Relaxed structures: Y3AlN

One point defect at a time was put into Y3AlN: Y vacancy (14-fold site); Y vacancy (15-fold site). The perfect cell has 30 atoms. Its lattice was held, and the atoms relaxed.

Y3AlN (Cmcm), relaxed in PBEsol:
{"group": "Cmcm", "cell": {"a": 3.525, "b": 12.552, "c": 9.608}, "sites": [["Al", "4c", 0, 0.2552, 0.75], ["N", "4a", 0, 0, 0], ["Y", "4c", 0, 0.0411, 0.25], ["Y", "8f", 0, 0.3749, 0.041]]}

Y3AlN (Cmcm), relaxed in r2SCAN+SOC:
{"group": "Cmcm", "cell": {"a": 3.601, "b": 12.723, "c": 9.641}, "sites": [["Al", "4c", 0, 0.2557, 0.75], ["N", "4a", 0, 0, 0], ["Y", "4c", 0, 0.0437, 0.25], ["Y", "8f", 0, 0.376, 0.0437]]}

A neutral Y vacancy (14-fold site) in Y3AlN (Cmcm), 30-atom cell, relaxed in r2SCAN:
{"group": "Amm2", "cell": {"a": 9.642, "b": 10.8, "c": 12.723}, "sites": [["Al", "2a", 0, 0, 0.075], ["Al", "2b", 0.5, 0, 0.5914], ["Al", "4d", 0, 0.1649, 0.5798], ["Al", "4e", 0.5, 0.1795, 0.0847], ["N", "4c", 0.2688, 0, 0.326], ["N", "8f", 0.2467, 0.1759, 0.8351], ["Y", "2b", 0.5, 0, 0.2793], ["Y", "4c", 0.2052, 0, 0.7146], ["Y", "4c", 0.2946, 0, 0.9594], ["Y", "4d", 0, 0.1633, 0.8797], ["Y", "4e", 0.5, 0.166, 0.7932], ["Y", "8f", 0.2039, 0.162, 0.2097], ["Y", "8f", 0.2892, 0.1587, 0.4564]]}

A neutral Y vacancy (14-fold site) in Y3AlN (Cmcm), 30-atom cell, relaxed in PBEsol:
{"group": "Amm2", "cell": {"a": 9.608, "b": 10.574, "c": 12.552}, "sites": [["Al", "2a", 0, 0, 0.0739], ["Al", "2b", 0.5, 0, 0.5909], ["Al", "4d", 0, 0.1564, 0.5788], ["Al", "4e", 0.5, 0.1816, 0.0846], ["N", "4c", 0.2685, 0, 0.3251], ["N", "8f", 0.2472, 0.1738, 0.8357], ["Y", "2b", 0.5, 0, 0.28], ["Y", "4c", 0.2092, 0, 0.7138], ["Y", "4c", 0.2933, 0, 0.961], ["Y", "4d", 0, 0.1632, 0.8783], ["Y", "4e", 0.5, 0.1662, 0.7955], ["Y", "8f", 0.2033, 0.1632, 0.2089], ["Y", "8f", 0.2866, 0.1591, 0.457]]}

A neutral Y vacancy (14-fold site) in Y3AlN (Cmcm), 30-atom cell, relaxed in r2SCAN+SOC:
{"group": "Amm2", "cell": {"a": 9.641, "b": 10.802, "c": 12.723}, "sites": [["Al", "2a", 0, 0, 0.075], ["Al", "2b", 0.5, 0, 0.5915], ["Al", "4d", 0, 0.1649, 0.5798], ["Al", "4e", 0.5, 0.1795, 0.0847], ["N", "4c", 0.2688, 0, 0.326], ["N", "8f", 0.2467, 0.1759, 0.8351], ["Y", "2b", 0.5, 0, 0.2793], ["Y", "4c", 0.2052, 0, 0.7146], ["Y", "4c", 0.2946, 0, 0.9594], ["Y", "4d", 0, 0.1633, 0.8797], ["Y", "4e", 0.5, 0.166, 0.7932], ["Y", "8f", 0.2039, 0.162, 0.2097], ["Y", "8f", 0.2892, 0.1587, 0.4564]]}

A neutral Y vacancy (15-fold site) in Y3AlN (Cmcm), 30-atom cell, relaxed in r2SCAN:
29
Lattice="5.4002 6.3614 0 -5.4002 6.3614 0 0 0 9.642" pbc="T T T"
N 1.8 6.435 0.016
Y 0.01 4.834 0.383
Y 3.59 4.834 0.383
Y 0.005 0.441 2.361
Al -1.66 3.108 2.438
Al 1.8 3.07 2.398
Y -1.805 6.802 2.361
Al -0.14 9.47 2.438
Y 1.8 6.933 2.458
Y -3.6 4.712 4.407
Y -0.005 4.777 4.432
Y 3.605 4.777 4.432
N -1.811 6.304 4.848
N 1.8 6.374 4.815
N 0.01 12.666 4.848
Y -3.6 7.875 5.193
Y -0.05 7.933 5.239
Y 3.65 7.933 5.239
Al 1.8 9.596 7.126
Al 0.152 3.226 7.238
Y 1.8 5.888 7.207
Al -1.952 9.587 7.238
Y -1.801 5.775 7.289
Y 0.001 12.137 7.289
Y 0.024 8.073 9.224
Y 3.576 8.073 9.224
Y -3.6 7.763 9.296
N -1.577 6.519 9.617
N 5.177 6.519 9.617

A neutral Y vacancy (15-fold site) in Y3AlN (Cmcm), 30-atom cell, relaxed in PBEsol:
29
Lattice="5.2868 6.2758 0 -5.2868 6.2758 0 0 0 9.6082" pbc="T T T"
N 1.762 6.329 0.003
Y -0.003 4.75 0.353
Y 3.528 4.75 0.353
Y 0 0.425 2.36
Al 1.762 3.049 2.386
Al -1.685 3.077 2.423
Y -1.762 6.701 2.36
Y 1.762 6.774 2.444
Al -0.077 9.352 2.423
Y -3.525 4.658 4.417
Y -0.008 4.695 4.435
Y 3.532 4.695 4.435
N -1.769 6.231 4.831
N 1.762 6.279 4.801
N 0.007 12.506 4.831
Y -3.525 7.796 5.152
Y -0.038 7.835 5.199
Y 3.562 7.835 5.199
Al 1.762 9.474 7.113
Al 0.133 3.165 7.213
Y -1.757 5.741 7.248
Y 1.762 5.82 7.187
Al -1.896 9.441 7.213
Y -0.005 12.017 7.248
Y 0.038 7.964 9.223
Y 3.486 7.964 9.223
Y -3.525 7.66 9.289
N -1.558 6.429 9.586
N 5.082 6.429 9.586

A neutral Y vacancy (15-fold site) in Y3AlN (Cmcm), 30-atom cell, relaxed in r2SCAN+SOC:
29
Lattice="5.401 6.3617 0 -5.401 6.3617 0 0 0 9.6406" pbc="T T T"
N 1.8 6.436 0.016
Y 0.01 4.834 0.383
Y 3.59 4.834 0.383
Y 0.005 0.441 2.36
Al -1.66 3.109 2.438
Al 1.8 3.07 2.397
Y -1.805 6.802 2.36
Al -0.14 9.47 2.438
Y 1.8 6.934 2.458
Y -3.601 4.712 4.407
Y -0.005 4.777 4.431
Y 3.605 4.777 4.431
N -1.811 6.304 4.847
N 1.8 6.375 4.814
N 0.01 12.666 4.847
Y -3.601 7.875 5.192
Y -0.05 7.933 5.239
Y 3.651 7.933 5.239
Al 1.8 9.596 7.125
Al 0.153 3.226 7.237
Y 1.8 5.888 7.206
Al -1.953 9.588 7.237
Y -1.801 5.775 7.288
Y 0.001 12.137 7.288
Y 0.024 8.073 9.223
Y 3.576 8.073 9.223
Y -3.601 7.763 9.295
N -1.577 6.519 9.615
N 5.178 6.519 9.615
